Relaxed structures: KLiTaNbO6

In KLiTaNbO6, every K atom was replaced by H or Na. Each began in the structure of KLiTaNbO6, and the atoms and the lattice relaxed within its symmetry.

LiHTaNbO6 (R3), unstable to distortion according to a learned potential, relaxed in PBE (VASP):
{"group": "R3", "cell": {"a": 5.163, "c": 14.527}, "sites": [["H", "3a", 0, 0, 0.644], ["Li", "3a", 0, 0, 0.225], ["Nb", "3a", 0, 0, 0.5002], ["O", "9b", 0.0165, 0.6093, 0.7768], ["O", "9b", 0.0283, 0.4124, 0.2814], ["Ta", "3a", 0, 0, 0.0124]]}
